Relaxed structures: CoSi

In CoSi, every Co atom was replaced by Ti, Mn or Ir. Each began in the structure of CoSi, and the atoms and the lattice relaxed within its symmetry.

CoSi (Pm-3m), spin-polarized, relaxed in r2SCAN (VASP):
{"group": "Pm-3m", "cell": {"a": 2.763}, "sites": [["Co", "1a", 0, 0, 0], ["Si", "1b", 0.5, 0.5, 0.5]]}

CoSi (Pm-3m), spin-polarized, relaxed in WC (Quantum ESPRESSO):
{"group": "Pm-3m", "cell": {"a": 2.758}, "sites": [["Co", "1a", 0, 0, 0], ["Si", "1b", 0.5, 0.5, 0.5]]}

CoSi (Pm-3m), spin-polarized, relaxed in MS2 (VASP):
{"group": "Pm-3m", "cell": {"a": 2.765}, "sites": [["Co", "1a", 0, 0, 0], ["Si", "1b", 0.5, 0.5, 0.5]]}

CoSi (Pm-3m), spin-polarized, relaxed in rMS-RPBEl (VASP):
{"group": "Pm-3m", "cell": {"a": 2.773}, "sites": [["Co", "1a", 0, 0, 0], ["Si", "1b", 0.5, 0.5, 0.5]]}

CoSi (Pm-3m), spin-polarized, relaxed in HSE06 (VASP):
{"group": "Pm-3m", "cell": {"a": 2.763}, "sites": [["Co", "1a", 0, 0, 0], ["Si", "1b", 0.5, 0.5, 0.5]]}

CoSi (Pm-3m), spin-polarized, relaxed in HSE12s (VASP):
{"group": "Pm-3m", "cell": {"a": 2.759}, "sites": [["Co", "1a", 0, 0, 0], ["Si", "1b", 0.5, 0.5, 0.5]]}

TiSi (Pm-3m), unstable to distortion according to a learned potential, relaxed in r2SCAN (VASP):
{"group": "Pm-3m", "cell": {"a": 3.103}, "sites": [["Si", "1b", 0.5, 0.5, 0.5], ["Ti", "1a", 0, 0, 0]]}

TiSi (Pm-3m), unstable to distortion according to a learned potential, relaxed in MS2 (VASP):
{"group": "Pm-3m", "cell": {"a": 3.097}, "sites": [["Si", "1b", 0.5, 0.5, 0.5], ["Ti", "1a", 0, 0, 0]]}

TiSi (Pm-3m), unstable to distortion according to a learned potential, relaxed in rMS-RPBEl (VASP):
{"group": "Pm-3m", "cell": {"a": 3.114}, "sites": [["Si", "1b", 0.5, 0.5, 0.5], ["Ti", "1a", 0, 0, 0]]}

TiSi (Pm-3m), unstable to distortion according to a learned potential, relaxed in HSE06 (VASP):
{"group": "Pm-3m", "cell": {"a": 3.085}, "sites": [["Si", "1b", 0.5, 0.5, 0.5], ["Ti", "1a", 0, 0, 0]]}

TiSi (Pm-3m), unstable to distortion according to a learned potential, relaxed in HSE12s (VASP):
{"group": "Pm-3m", "cell": {"a": 3.084}, "sites": [["Si", "1b", 0.5, 0.5, 0.5], ["Ti", "1a", 0, 0, 0]]}

TiSi (Pm-3m), unstable to distortion according to a learned potential, relaxed in LDA (SIESTA):
{"group": "Pm-3m", "cell": {"a": 3.065}, "sites": [["Si", "1b", 0.5, 0.5, 0.5], ["Ti", "1a", 0, 0, 0]]}

MnSi (Pm-3m), relaxed in MS2 (VASP):
{"group": "Pm-3m", "cell": {"a": 2.765}, "sites": [["Mn", "1a", 0, 0, 0], ["Si", "1b", 0.5, 0.5, 0.5]]}

MnSi (Pm-3m), relaxed in rMS-RPBEl (VASP):
{"group": "Pm-3m", "cell": {"a": 2.774}, "sites": [["Mn", "1a", 0, 0, 0], ["Si", "1b", 0.5, 0.5, 0.5]]}

MnSi (Pm-3m), relaxed in HSE06 (VASP):
{"group": "Pm-3m", "cell": {"a": 2.747}, "sites": [["Mn", "1a", 0, 0, 0], ["Si", "1b", 0.5, 0.5, 0.5]]}

IrSi (Pm-3m), unstable to distortion according to a learned potential, relaxed in r2SCAN (VASP):
{"group": "Pm-3m", "cell": {"a": 2.985}, "sites": [["Ir", "1a", 0, 0, 0], ["Si", "1b", 0.5, 0.5, 0.5]]}

IrSi (Pm-3m), unstable to distortion according to a learned potential, relaxed in WC (Quantum ESPRESSO):
{"group": "Pm-3m", "cell": {"a": 2.984}, "sites": [["Ir", "1a", 0, 0, 0], ["Si", "1b", 0.5, 0.5, 0.5]]}

IrSi (Pm-3m), unstable to distortion according to a learned potential, relaxed in MS2 (VASP):
{"group": "Pm-3m", "cell": {"a": 2.973}, "sites": [["Ir", "1a", 0, 0, 0], ["Si", "1b", 0.5, 0.5, 0.5]]}

IrSi (Pm-3m), unstable to distortion according to a learned potential, relaxed in rMS-RPBEl (VASP):
{"group": "Pm-3m", "cell": {"a": 2.978}, "sites": [["Ir", "1a", 0, 0, 0], ["Si", "1b", 0.5, 0.5, 0.5]]}

IrSi (Pm-3m), unstable to distortion according to a learned potential, relaxed in LDA (SIESTA):
{"group": "Pm-3m", "cell": {"a": 2.97}, "sites": [["Ir", "1a", 0, 0, 0], ["Si", "1b", 0.5, 0.5, 0.5]]}

IrSi (Pm-3m), held on the lattice of CoSi, relaxed in r2SCAN (VASP):
{"group": "Pm-3m", "cell": {"a": 2.763}, "sites": [["Ir", "1a", 0, 0, 0], ["Si", "1b", 0.5, 0.5, 0.5]]}

IrSi (Pm-3m), held on the lattice of CoSi, relaxed in MS2 (VASP):
{"group": "Pm-3m", "cell": {"a": 2.765}, "sites": [["Ir", "1a", 0, 0, 0], ["Si", "1b", 0.5, 0.5, 0.5]]}

IrSi (Pm-3m), held on the lattice of CoSi, relaxed in rMS-RPBEl (VASP):
{"group": "Pm-3m", "cell": {"a": 2.773}, "sites": [["Ir", "1a", 0, 0, 0], ["Si", "1b", 0.5, 0.5, 0.5]]}

IrSi (Pm-3m), held on the lattice of CoSi, relaxed in HSE06 (VASP):
{"group": "Pm-3m", "cell": {"a": 2.763}, "sites": [["Ir", "1a", 0, 0, 0], ["Si", "1b", 0.5, 0.5, 0.5]]}

IrSi (Pm-3m), held on the lattice of CoSi, relaxed in LDA (SIESTA):
{"group": "Pm-3m", "cell": {"a": 2.731}, "sites": [["Ir", "1a", 0, 0, 0], ["Si", "1b", 0.5, 0.5, 0.5]]}
